Relaxed structures: HfZr2TiO8

In HfZr2TiO8, every Ti atom was replaced by Si, Ge or Sn. Each began in the structure of HfZr2TiO8, and the atoms and the lattice relaxed within its symmetry.

HfZr2SiO8 (Amm2), unstable to distortion according to a learned potential, relaxed in PBEsol (GPAW):
{"group": "Amm2", "cell": {"a": 3.599, "b": 6.65, "c": 10.614}, "sites": [["Hf", "2a", 0, 0, 0.4956], ["O", "2b", 0.5, 0, 0.0716], ["O", "2b", 0.5, 0, 0.353], ["O", "2b", 0.5, 0, 0.5911], ["O", "2b", 0.5, 0, 0.8255], ["O", "4d", 0, 0.2118, 0.1546], ["O", "4d", 0, 0.2133, 0.9222], ["Si", "2a", 0, 0, 0.024], ["Zr", "4e", 0.5, 0.2491, 0.7428]]}

HfZr2GeO8 (Amm2), unstable to distortion according to a learned potential, relaxed in PBEsol (GPAW):
{"group": "Amm2", "cell": {"a": 3.58, "b": 6.862, "c": 10.549}, "sites": [["Ge", "2a", 0, 0, 0.0113], ["Hf", "2a", 0, 0, 0.5], ["O", "2b", 0.5, 0, 0.0806], ["O", "2b", 0.5, 0, 0.3508], ["O", "2b", 0.5, 0, 0.5939], ["O", "2b", 0.5, 0, 0.8333], ["O", "4d", 0, 0.2278, 0.9129], ["O", "4d", 0, 0.2356, 0.1543], ["Zr", "4e", 0.5, 0.246, 0.7478]]}

HfZr2SnO8 (Amm2), unstable to distortion according to a learned potential, relaxed in PBEsol (GPAW):
{"group": "Amm2", "cell": {"a": 3.557, "b": 7.177, "c": 10.46}, "sites": [["Hf", "2a", 0, 0, 0.5014], ["O", "2b", 0.5, 0, 0.0967], ["O", "2b", 0.5, 0, 0.3476], ["O", "2b", 0.5, 0, 0.5978], ["O", "2b", 0.5, 0, 0.8455], ["O", "4d", 0, 0.2463, 0.6533], ["O", "4d", 0, 0.2483, 0.9034], ["Sn", "2a", 0, 0, 0.9971], ["Zr", "4e", 0.5, 0.2488, 0.7502]]}

HfZr2SiO8 (Amm2), held on the lattice of HfZr2TiO8, relaxed in PBEsol (GPAW):
{"group": "Amm2", "cell": {"a": 3.53, "b": 7.049, "c": 10.318}, "sites": [["Hf", "2a", 0, 0, 0.4898], ["O", "2b", 0.5, 0, 0.0691], ["O", "2b", 0.5, 0, 0.3503], ["O", "2b", 0.5, 0, 0.5925], ["O", "2b", 0.5, 0, 0.8265], ["O", "4d", 0, 0.206, 0.1556], ["O", "4d", 0, 0.2179, 0.9184], ["Si", "2a", 0, 0, 0.0245], ["Zr", "4e", 0.5, 0.2443, 0.7497]]}
